Relaxed structures: Ge3Si3N8

One point defect at a time was put into Ge3Si3N8: N vacancy (next to 2 Ge and 1 Si); Si vacancy; Ge vacancy. The perfect cell has 28 atoms. Its lattice was held, and the atoms relaxed.

A neutral N vacancy (next to 2 Ge and 1 Si) in Ge3Si3N8 (P-6), 28-atom cell, spin-polarized, relaxed in PBEsol (VASP):
27
Lattice="0 0 -5.9881 3.9167 -6.7839 0 -3.9167 -6.7839 0" pbc="T T T"
Ge -1.438 -7.778 -4.638
Ge -0.294 -10.858 -4.477
N -0.04 -9.063 -4.463
Ge 1.648 -8.447 -4.465
N 1.397 -6.604 -4.511
N -2.428 -4.682 -4.489
N 1.061 -2.314 -4.492
N -1.114 -11.514 -2.994
N 2.641 -8.847 -2.994
N -1.5 -6.895 -2.994
Si 1.351 -5.675 -2.994
Si -1.599 -5.191 -2.994
N 0.027 -4.543 -2.994
Si 0.305 -2.804 -2.994
Ge -0.294 -10.858 -1.511
N -0.04 -9.063 -1.525
Ge 1.648 -8.447 -1.523
N 1.397 -6.604 -1.477
N -2.428 -4.682 -1.499
N 1.061 -2.314 -1.496
Ge -1.438 -7.778 -1.35
N -1.13 -11.457 0
Si 1.37 -5.671 0
N 0.056 -4.545 0
Si -1.634 -4.365 0
Si 0.414 -2.833 0
N -1.396 -2.441 0

A neutral Si vacancy in Ge3Si3N8 (P-6), 28-atom cell, spin-polarized, relaxed in PBEsol (VASP):
27
Lattice="0 0 -5.9881 3.9167 -6.7839 0 -3.9167 -6.7839 0" pbc="T T T"
Ge -0.213 -10.924 -4.481
N -0.056 -9.076 -4.49
Ge 1.645 -8.4 -4.487
Ge -1.477 -7.891 -4.52
N 1.357 -6.565 -4.478
N 0.988 -2.275 -4.488
N -2.395 -4.6 -4.38
N -1.153 -11.43 -2.994
N 2.587 -8.829 -2.994
N -1.481 -6.903 -2.994
Si 1.356 -5.631 -2.994
Si -1.587 -5.175 -2.994
N 0.028 -4.52 -2.994
Si 0.236 -2.793 -2.994
N -2.395 -4.6 -1.608
Ge -0.213 -10.924 -1.507
N -0.056 -9.076 -1.498
Ge 1.645 -8.4 -1.501
Ge -1.477 -7.891 -1.468
N 1.357 -6.565 -1.51
N 0.988 -2.275 -1.5
N -1.052 -11.545 0
N 2.582 -8.783 0
N -1.367 -6.84 0
Si 1.375 -5.683 0
N 0.186 -4.455 0
Si 0.211 -2.741 0

A neutral Ge vacancy in Ge3Si3N8 (P-6), 28-atom cell, spin-polarized, relaxed in PBEsol (VASP):
27
Lattice="0 0 -5.9881 3.9167 -6.7839 0 -3.9167 -6.7839 0" pbc="T T T"
N 2.63 -8.774 -5.987
Si 1.364 -5.587 -5.987
Si -1.61 -5.193 -5.976
Si 0.258 -2.798 -5.979
Ge -0.261 -10.815 -4.491
N -0.016 -8.998 -4.491
Ge 1.687 -8.311 -4.491
N 1.401 -6.486 -4.491
N -2.423 -4.71 -4.491
N 1.052 -2.52 -4.491
N -1.099 -11.421 -2.992
N 2.63 -8.774 -2.995
Si 1.364 -5.587 -2.996
Si -1.61 -5.193 -3.007
N -0.008 -4.527 -2.977
Si 0.258 -2.798 -3.003
N -1.553 -6.898 -2.944
Ge -0.237 -10.871 -1.497
N 0.027 -9.048 -1.497
Ge 1.718 -8.31 -1.497
Ge -1.472 -7.97 -1.497
N 1.387 -6.498 -1.497
N -2.415 -4.71 -1.497
N 1.038 -2.376 -1.497
N -1.553 -6.898 -0.051
N -1.099 -11.421 -0.003
N -0.008 -4.527 -0.017
